Relaxed structures: Mo3Ru2Ni

In Mo3Ru2Ni, every Ru atom was replaced by Co, Rh or Ir. Each began in the structure of Mo3Ru2Ni, and the atoms and the lattice relaxed within its symmetry.

Mo3Ru2Ni (P-6m2), relaxed in PBEsol:
{"group": "P-6m2", "cell": {"a": 2.721, "c": 12.991}, "sites": [["Mo", "1d", "1/3", "2/3", 0.5], ["Mo", "2h", "1/3", "2/3", 0.1603], ["Ni", "1e", "2/3", "1/3", 0], ["Ru", "2i", "2/3", "1/3", 0.329]]}

Mo3Ru2Ni (P-6m2), relaxed in HSE06:
{"group": "P-6m2", "cell": {"a": 2.721, "c": 12.98}, "sites": [["Mo", "1d", "1/3", "2/3", 0.5], ["Mo", "2h", "1/3", "2/3", 0.1609], ["Ni", "1e", "2/3", "1/3", 0], ["Ru", "2i", "2/3", "1/3", 0.3287]]}

Mo3Co2Ni (P-6m2), spin-polarized, unstable to distortion according to a learned potential, relaxed in PBEsol:
{"group": "P-6m2", "cell": {"a": 2.659, "c": 12.577}, "sites": [["Co", "2i", "2/3", "1/3", 0.3342], ["Mo", "1d", "1/3", "2/3", 0.5], ["Mo", "2h", "1/3", "2/3", 0.1688], ["Ni", "1e", "2/3", "1/3", 0]]}

Mo3Co2Ni (P-6m2), spin-polarized, unstable to distortion according to a learned potential, relaxed in HSE06 (doubtful):
{"group": "P-6m2", "cell": {"a": 2.655, "c": 13.317}, "sites": [["Co", "2i", "2/3", "1/3", 0.3349], ["Mo", "1d", "1/3", "2/3", 0.5], ["Mo", "2h", "1/3", "2/3", 0.16], ["Ni", "1e", "2/3", "1/3", 0]]}

Mo3Rh2Ni (P-6m2), relaxed in PBEsol:
{"group": "P-6m2", "cell": {"a": 2.721, "c": 12.987}, "sites": [["Mo", "1d", "1/3", "2/3", 0.5], ["Mo", "2h", "1/3", "2/3", 0.1602], ["Ni", "1e", "2/3", "1/3", 0], ["Rh", "2i", "2/3", "1/3", 0.3299]]}

Mo3Rh2Ni (P-6m2), relaxed in HSE06:
{"group": "P-6m2", "cell": {"a": 2.727, "c": 12.955}, "sites": [["Mo", "1d", "1/3", "2/3", 0.5], ["Mo", "2h", "1/3", "2/3", 0.1607], ["Ni", "1e", "2/3", "1/3", 0], ["Rh", "2i", "2/3", "1/3", 0.3301]]}

Mo3Ir2Ni (P-6m2), relaxed in PBEsol:
{"group": "P-6m2", "cell": {"a": 2.734, "c": 13.042}, "sites": [["Ir", "2i", "2/3", "1/3", 0.3293], ["Mo", "1d", "1/3", "2/3", 0.5], ["Mo", "2h", "1/3", "2/3", 0.1589], ["Ni", "1e", "2/3", "1/3", 0]]}

Mo3Ir2Ni (P-6m2), relaxed in HSE06:
{"group": "P-6m2", "cell": {"a": 2.727, "c": 13.108}, "sites": [["Ir", "2i", "2/3", "1/3", 0.3303], ["Mo", "1d", "1/3", "2/3", 0.5], ["Mo", "2h", "1/3", "2/3", 0.1592], ["Ni", "1e", "2/3", "1/3", 0]]}

Mo3Co2Ni (P-6m2), held on the lattice of Mo3Ru2Ni, spin-polarized, relaxed in r2SCAN:
{"group": "P-6m2", "cell": {"a": 2.734, "c": 13.061}, "sites": [["Co", "2i", "2/3", "1/3", 0.335], ["Mo", "1d", "1/3", "2/3", 0.5], ["Mo", "2h", "1/3", "2/3", 0.1652], ["Ni", "1e", "2/3", "1/3", 0]]}

Mo3Co2Ni (P-6m2), held on the lattice of Mo3Ru2Ni, spin-polarized, relaxed in PBEsol:
{"group": "P-6m2", "cell": {"a": 2.721, "c": 12.992}, "sites": [["Co", "2i", "2/3", "1/3", 0.3342], ["Mo", "1d", "1/3", "2/3", 0.5], ["Mo", "2h", "1/3", "2/3", 0.1691], ["Ni", "1e", "2/3", "1/3", 0]]}

Mo3Co2Ni (P-6m2), held on the lattice of Mo3Ru2Ni, spin-polarized, relaxed in HSE06 (doubtful):
{"group": "P-6m2", "cell": {"a": 2.721, "c": 12.979}, "sites": [["Co", "2i", "2/3", "1/3", 0.3362], ["Mo", "1d", "1/3", "2/3", 0.5], ["Mo", "2h", "1/3", "2/3", 0.1595], ["Ni", "1e", "2/3", "1/3", 0]]}
